Tetragonal Hf2Pt12AlGa from first principles

This crystal was built from HfPt6Ga (P4/mmm) by replacing 50% of the Ga by Al in an ordered pattern.

Method
The geometry is from r2SCAN (our DFT code, 500 eV cutoff) under symmetry constraints. Values from the hybrid HSE06 (our DFT code) and PBEsol (our DFT code) follow a separate relaxation.

Computing times, on virtual CPUs of a shared AMD EPYC server
Method | k-points | One run
r2SCAN (our DFT code) | 6×6×6 | 2 min on 1 CPU
r2SCAN (VASP) | 6×6×6 | not given
PBEsol (our DFT code) | 6×6×6 | 70 s on 1 CPU
TM (VASP) | 6×6×6 | not given
r2SCAN+SOC (our DFT code) | 6×6×6 | 3 min on 4 CPUs
HISS (our DFT code) | 6×6×6 | 89 s on 16 CPUs
HSE06 (our DFT code) | 6×6×6 | 82 s on 16 CPUs
One run is the wall time to compute the 16-atom cell from scratch, at fixed geometry with those k-points, plus any analysis of its bands, orbitals and charges, which differs between methods.

HSE06 tends to make a metal's bands too wide and its moments too large, so a GGA is often nearer to measurement. The density of states is a broadened average over interpolated bands, and can be 20% or more from the value at the Fermi level itself.

Properties
Property | Method and value
Formation energy (eV/atom) | r2SCAN gives −0.888, HSE06 gives −1.007, PBEsol gives −0.856
Volume per atom (Å³) | r2SCAN gives 15.47, HSE06 gives 15.39, PBEsol gives 15.24
Bulk modulus (GPa) | PBEsol gives 252
Density of states within 0.4 eV of E_F (states/eV per atom) | r2SCAN gives 0.46, HSE06 gives 0.39, PBEsol gives 0.47
Shear modulus (GPa) | PBEsol gives 97

It has no band gap in r2SCAN, and the states at the Fermi level are mainly Pt d. It has none in HISS or HSE06 either. The machine-learned potential SevenNet-l3i5 disagrees on the shear modulus, giving 68 GPa.

Stability
At 0 K, PBEsol finds no imaginary vibration at the zone centre.

Structure
The crystal is tetragonal (I4/mmm). Its primitive cell in fractional coordinates:
a, b, c = 5.61, 5.61, 8.808 Å; α, β, γ = 108.57°, 108.57°, 90°
Al 0.25 0.25 0.5
Ga 0.75 0.75 0.5
Hf 0.0007 0.0007 0.0015
Hf 0.4993 0.4993 0.9985
Pt 0 0.5 0
Pt 0.5 0 0
Pt 0.25 0.75 0.5
Pt 0.75 0.25 0.5
Pt 0.3763 0.8777 0.254
Pt 0.8777 0.3763 0.254
Pt 0.6223 0.1237 0.746
Pt 0.1237 0.6223 0.746
Pt 0.8777 0.8777 0.254
Pt 0.3763 0.3763 0.254
Pt 0.1237 0.1237 0.746
Pt 0.6223 0.6223 0.746